Relaxed structures: Bi3SbS3Te3

In Bi3SbS3Te3, every Sb atom was replaced by Sc or As. Each began in the structure of Bi3SbS3Te3, and the atoms and the lattice relaxed within its symmetry.

Bi3SbS3Te3 (Pm), relaxed in r2SCAN+D3(BJ)-ATM (our DFT code):
{"group": "Pm", "cell": {"a": 7.214, "b": 4.161, "c": 10.379, "beta": 103.56}, "sites": [["Bi", "1a", 0.6096, 0, 0.8363], ["Bi", "1b", 0.1084, 0.5, 0.8244], ["Bi", "1b", 0.9, 0.5, 0.178], ["S", "1a", 0.0025, 0, 0.0035], ["S", "1b", 0.2797, 0.5, 0.3104], ["S", "1b", 0.5033, 0.5, 0.0119], ["Sb", "1a", 0.3876, 0, 0.18], ["Te", "1a", 0.2198, 0, 0.647], ["Te", "1a", 0.7782, 0, 0.3548], ["Te", "1b", 0.7109, 0.5, 0.6536]]}

Bi3SbS3Te3 (Pm), relaxed in HSE06+D3(BJ) (our DFT code):
{"group": "Pm", "cell": {"a": 7.101, "b": 4.096, "c": 9.902, "beta": 103.91}, "sites": [["Bi", "1a", 0.6079, 0, 0.8334], ["Bi", "1b", 0.1071, 0.5, 0.8157], ["Bi", "1b", 0.902, 0.5, 0.1829], ["S", "1a", 0.0064, 0, 0.0029], ["S", "1b", 0.2824, 0.5, 0.3243], ["S", "1b", 0.5005, 0.5, 0.0148], ["Sb", "1a", 0.3876, 0, 0.186], ["Te", "1a", 0.2193, 0, 0.6309], ["Te", "1a", 0.783, 0, 0.3675], ["Te", "1b", 0.7037, 0.5, 0.6415]]}

Bi3SbS3Te3 (Pm), relaxed in LDA (CP2K):
{"group": "Pm", "cell": {"a": 7.16, "b": 4.133, "c": 9.908, "beta": 103.91}, "sites": [["Bi", "1a", 0.6082, 0, 0.8334], ["Bi", "1b", 0.1084, 0.5, 0.8178], ["Bi", "1b", 0.9032, 0.5, 0.1828], ["S", "1a", 0.0075, 0, 0.0028], ["S", "1b", 0.2805, 0.5, 0.3254], ["S", "1b", 0.4988, 0.5, 0.0143], ["Sb", "1a", 0.3851, 0, 0.1831], ["Te", "1a", 0.2196, 0, 0.6319], ["Te", "1a", 0.7833, 0, 0.3666], ["Te", "1b", 0.7053, 0.5, 0.6418]]}

Bi3ScS3Te3 (Pm), relaxed in r2SCAN+D3(BJ) (our DFT code):
{"group": "Pm", "cell": {"a": 7.226, "b": 4.089, "c": 10.23, "beta": 103.96}, "sites": [["Bi", "1a", 0.6059, 0, 0.8297], ["Bi", "1b", 0.1195, 0.5, 0.829], ["Bi", "1b", 0.9077, 0.5, 0.1892], ["S", "1a", 0.0346, 0, 0.0092], ["S", "1b", 0.2782, 0.5, 0.3008], ["S", "1b", 0.4802, 0.5, 0.0266], ["Sc", "1a", 0.3675, 0, 0.1699], ["Te", "1a", 0.2253, 0, 0.6419], ["Te", "1a", 0.7668, 0, 0.3515], ["Te", "1b", 0.7143, 0.5, 0.6521]]}

Bi3ScS3Te3 (Pm), relaxed in rVV10 (our DFT code):
{"group": "Pm", "cell": {"a": 7.33, "b": 4.156, "c": 10.213, "beta": 104.28}, "sites": [["Bi", "1a", 0.6044, 0, 0.8295], ["Bi", "1b", 0.1166, 0.5, 0.8228], ["Bi", "1b", 0.909, 0.5, 0.1929], ["S", "1a", 0.0351, 0, 0.0102], ["S", "1b", 0.2847, 0.5, 0.3054], ["S", "1b", 0.4834, 0.5, 0.0291], ["Sc", "1a", 0.3668, 0, 0.1722], ["Te", "1a", 0.223, 0, 0.6332], ["Te", "1a", 0.7671, 0, 0.3583], ["Te", "1b", 0.7099, 0.5, 0.6464]]}

Bi3ScS3Te3 (Pm), relaxed in r2SCAN+D3(BJ)-ATM (our DFT code):
{"group": "Pm", "cell": {"a": 7.236, "b": 4.094, "c": 10.285, "beta": 103.9}, "sites": [["Bi", "1a", 0.6061, 0, 0.8299], ["Bi", "1b", 0.1201, 0.5, 0.8305], ["Bi", "1b", 0.9074, 0.5, 0.1888], ["S", "1a", 0.0347, 0, 0.0092], ["S", "1b", 0.2775, 0.5, 0.2989], ["S", "1b", 0.4798, 0.5, 0.0263], ["Sc", "1a", 0.367, 0, 0.1689], ["Te", "1a", 0.2257, 0, 0.644], ["Te", "1a", 0.7664, 0, 0.35], ["Te", "1b", 0.7153, 0.5, 0.6536]]}

Bi3ScS3Te3 (Pm), relaxed in HSE06+D3(BJ) (our DFT code):
{"group": "Pm", "cell": {"a": 7.114, "b": 4.032, "c": 9.834, "beta": 104.35}, "sites": [["Bi", "1a", 0.6051, 0, 0.8288], ["Bi", "1b", 0.1165, 0.5, 0.821], ["Bi", "1b", 0.9094, 0.5, 0.1917], ["S", "1a", 0.0331, 0, 0.0087], ["S", "1b", 0.2823, 0.5, 0.3126], ["S", "1b", 0.482, 0.5, 0.0291], ["Sc", "1a", 0.3702, 0, 0.1749], ["Te", "1a", 0.2233, 0, 0.6293], ["Te", "1a", 0.7701, 0, 0.3615], ["Te", "1b", 0.7079, 0.5, 0.6424]]}

Bi3AsS3Te3 (Pm), unstable to distortion according to a learned potential, relaxed in r2SCAN+D3(BJ) (our DFT code):
{"group": "Pm", "cell": {"a": 7.126, "b": 4.085, "c": 10.295, "beta": 104.25}, "sites": [["As", "1a", 0.4066, 0, 0.1883], ["Bi", "1a", 0.6047, 0, 0.8408], ["Bi", "1b", 0.1029, 0.5, 0.8216], ["Bi", "1b", 0.9086, 0.5, 0.1764], ["S", "1a", 0.9965, 0, 0.0029], ["S", "1b", 0.3031, 0.5, 0.304], ["S", "1b", 0.5048, 0.5, 0.021], ["Te", "1a", 0.2089, 0, 0.6396], ["Te", "1a", 0.7645, 0, 0.3534], ["Te", "1b", 0.6994, 0.5, 0.6519]]}

Bi3AsS3Te3 (Pm), unstable to distortion according to a learned potential, relaxed in rVV10 (our DFT code):
{"group": "Pm", "cell": {"a": 7.257, "b": 4.171, "c": 10.227, "beta": 104.38}, "sites": [["As", "1a", 0.4034, 0, 0.1916], ["Bi", "1a", 0.6051, 0, 0.8378], ["Bi", "1b", 0.1039, 0.5, 0.8173], ["Bi", "1b", 0.9112, 0.5, 0.1807], ["S", "1a", 0.9999, 0, 0.0025], ["S", "1b", 0.3008, 0.5, 0.3131], ["S", "1b", 0.5006, 0.5, 0.0217], ["Te", "1a", 0.2102, 0, 0.6306], ["Te", "1a", 0.7681, 0, 0.3603], ["Te", "1b", 0.6968, 0.5, 0.6445]]}

Bi3AsS3Te3 (Pm), unstable to distortion according to a learned potential, relaxed in r2SCAN+D3(BJ)-ATM (our DFT code):
{"group": "Pm", "cell": {"a": 7.137, "b": 4.089, "c": 10.356, "beta": 104.25}, "sites": [["As", "1a", 0.407, 0, 0.1878], ["Bi", "1a", 0.6048, 0, 0.8412], ["Bi", "1b", 0.1027, 0.5, 0.8227], ["Bi", "1b", 0.9078, 0.5, 0.1754], ["S", "1a", 0.9957, 0, 0.003], ["S", "1b", 0.3032, 0.5, 0.302], ["S", "1b", 0.5059, 0.5, 0.0206], ["Te", "1a", 0.2086, 0, 0.642], ["Te", "1a", 0.764, 0, 0.3518], ["Te", "1b", 0.7001, 0.5, 0.6535]]}

Bi3AsS3Te3 (Pm), unstable to distortion according to a learned potential, relaxed in HSE06+D3(BJ) (our DFT code):
{"group": "Pm", "cell": {"a": 7.009, "b": 4.02, "c": 9.876, "beta": 104.47}, "sites": [["As", "1a", 0.4028, 0, 0.1904], ["Bi", "1a", 0.6045, 0, 0.839], ["Bi", "1b", 0.104, 0.5, 0.8149], ["Bi", "1b", 0.9111, 0.5, 0.1819], ["S", "1a", 0.0035, 0, 0.003], ["S", "1b", 0.3034, 0.5, 0.3144], ["S", "1b", 0.4989, 0.5, 0.0248], ["Te", "1a", 0.2103, 0, 0.6252], ["Te", "1a", 0.7669, 0, 0.3636], ["Te", "1b", 0.6945, 0.5, 0.6426]]}

Bi3AsS3Te3 (Pm), unstable to distortion according to a learned potential, relaxed in LDA (CP2K):
{"group": "Pm", "cell": {"a": 7.056, "b": 4.059, "c": 9.89, "beta": 104.53}, "sites": [["As", "1a", 0.3928, 0, 0.1829], ["Bi", "1a", 0.6063, 0, 0.8382], ["Bi", "1b", 0.1064, 0.5, 0.8191], ["Bi", "1b", 0.9104, 0.5, 0.1835], ["S", "1a", 0.0138, 0, 0.0064], ["S", "1b", 0.3007, 0.5, 0.3133], ["S", "1b", 0.494, 0.5, 0.024], ["Te", "1a", 0.2129, 0, 0.6288], ["Te", "1a", 0.7657, 0, 0.3615], ["Te", "1b", 0.6969, 0.5, 0.6422]]}

Bi3AsS3Te3 (Pm), held on the lattice of Bi3SbS3Te3, relaxed in r2SCAN+D3(BJ) (our DFT code):
{"group": "Pm", "cell": {"a": 7.205, "b": 4.157, "c": 10.321, "beta": 103.58}, "sites": [["As", "1a", 0.4061, 0, 0.1878], ["Bi", "1a", 0.6076, 0, 0.8423], ["Bi", "1b", 0.1048, 0.5, 0.8241], ["Bi", "1b", 0.9047, 0.5, 0.1739], ["S", "1a", 0.9914, 0, 0.0031], ["S", "1b", 0.2994, 0.5, 0.2986], ["S", "1b", 0.5091, 0.5, 0.0195], ["Te", "1a", 0.2127, 0, 0.6454], ["Te", "1a", 0.7574, 0, 0.3491], ["Te", "1b", 0.7069, 0.5, 0.6562]]}

Bi3AsS3Te3 (Pm), held on the lattice of Bi3SbS3Te3, relaxed in rVV10 (our DFT code):
{"group": "Pm", "cell": {"a": 7.347, "b": 4.24, "c": 10.245, "beta": 103.85}, "sites": [["As", "1a", 0.4032, 0, 0.1908], ["Bi", "1a", 0.6072, 0, 0.8387], ["Bi", "1b", 0.1059, 0.5, 0.8197], ["Bi", "1b", 0.9092, 0.5, 0.1789], ["S", "1a", 0.9956, 0, 0.0026], ["S", "1b", 0.297, 0.5, 0.3084], ["S", "1b", 0.5029, 0.5, 0.0204], ["Te", "1a", 0.2133, 0, 0.6357], ["Te", "1a", 0.7623, 0, 0.3565], ["Te", "1b", 0.7032, 0.5, 0.6483]]}

Bi3AsS3Te3 (Pm), held on the lattice of Bi3SbS3Te3, relaxed in r2SCAN+D3(BJ)-ATM (our DFT code):
{"group": "Pm", "cell": {"a": 7.211, "b": 4.16, "c": 10.38, "beta": 103.53}, "sites": [["As", "1a", 0.4061, 0, 0.1872], ["Bi", "1a", 0.6079, 0, 0.8428], ["Bi", "1b", 0.1048, 0.5, 0.8252], ["Bi", "1b", 0.9034, 0.5, 0.1728], ["S", "1a", 0.9907, 0, 0.0032], ["S", "1b", 0.2992, 0.5, 0.2966], ["S", "1b", 0.5102, 0.5, 0.019], ["Te", "1a", 0.213, 0, 0.6478], ["Te", "1a", 0.7566, 0, 0.3476], ["Te", "1b", 0.708, 0.5, 0.6578]]}

Bi3AsS3Te3 (Pm), held on the lattice of Bi3SbS3Te3, relaxed in HSE06+D3(BJ) (our DFT code):
{"group": "Pm", "cell": {"a": 7.101, "b": 4.096, "c": 9.904, "beta": 103.9}, "sites": [["As", "1a", 0.4032, 0, 0.1894], ["Bi", "1a", 0.6063, 0, 0.8397], ["Bi", "1b", 0.1058, 0.5, 0.8184], ["Bi", "1b", 0.9093, 0.5, 0.1799], ["S", "1a", 0.9984, 0, 0.0032], ["S", "1b", 0.3002, 0.5, 0.3088], ["S", "1b", 0.5021, 0.5, 0.0231], ["Te", "1a", 0.2125, 0, 0.6315], ["Te", "1a", 0.7608, 0, 0.359], ["Te", "1b", 0.7013, 0.5, 0.647]]}
